La5Co3Al2 (I213)

The starting structure is that of La5Ru3Al2 (I213), with Ru replaced by Co.

Method
VASP relaxed the atoms and the lattice in PBE, with PBE PAW potentials (Al, Co, La), a 520 eV cutoff, Gaussian smearing of 0.1 eV and 4×4×4 k-points along the computed cell's own vectors. The spins are collinear and spin–orbit coupling is left out, so no moment has an orbital part. An atom's moment is the part within a sphere round it, so the atoms' moments needn't add up to the cell's.

Computing times, on virtual CPUs of a shared Intel Xeon server
Method | k-points | Work | Runs | Total CPU time
PBE (VASP) | 4×4×4 | 1 cell of 20 atoms, relaxed | 4 | 8.1 h
A total includes any relaxation, mostly from another method's geometry, and further runs for band edges, spin states, other properties or references, whose cells and meshes can differ.

The PBE formation energy is against the pure elements, each relaxed by the same method, and has no fitted corrections. In a test on known compounds, such values lay typically 0.05 eV per atom from measured enthalpies, and over 0.18 in one case of ten. It doesn't show whether the crystal is stable against other compounds.

Structure
The crystal is cubic (I213). Its 20-atom cell in fractional coordinates:
a, b, c = 8.488, 8.488, 8.488 Å; α, β, γ = 109.47°, 109.47°, 109.47°
Al 0.5 0 0.9115
Al 0.5885 0.5885 0.5885
Al 0.9115 0.5 0
Al 0 0.9115 0.5
Co 0.25 0.1123 0.8623
Co 0.75 0.3877 0.6377
Co 0.8623 0.25 0.1123
Co 0.1123 0.8623 0.25
Co 0.6377 0.75 0.3877
Co 0.3877 0.6377 0.75
La 0.25 0.6934 0.4434
La 0.75 0.8066 0.0566
La 0.4434 0.25 0.6934
La 0.6934 0.4434 0.25
La 0.0566 0.75 0.8066
La 0.8066 0.0566 0.75
La 0.2038 0.2038 0.2038
La 0.5 0 0.2962
La 0.2962 0.5 0
La 0 0.2962 0.5

Spin moments in μB, in the same order of atoms:
PBE: 0.00 0.00 0.00 0.00 0.00 0.00 0.00 0.00 0.00 0.00 0.00 0.00 0.00 0.00 0.00 0.00 0.00 0.00 0.00 0.00

Results
Property | Method and value
Net spin moment of the 20-atom cell | PBE gives 0.00 μB
Formation energy | PBE gives −0.263 eV/atom
Volume | PBE gives 23.54 Å³ per atom

In PBE the state given has no atom with a moment of 0.1 μB or more, and no gap or one of under 0.1 eV. Its spins started with sizes of 2.5 μB on Co. The crystal was first relaxed from a start with parallel spins, and two other patterns of signs were then tried at that geometry. Both ended with much the same moments as the first. An order that wasn't tried may lie lower. The relaxation kept the symmetry of the atoms and their starting spins. Any distortions of under 0.02 Å were then averaged out.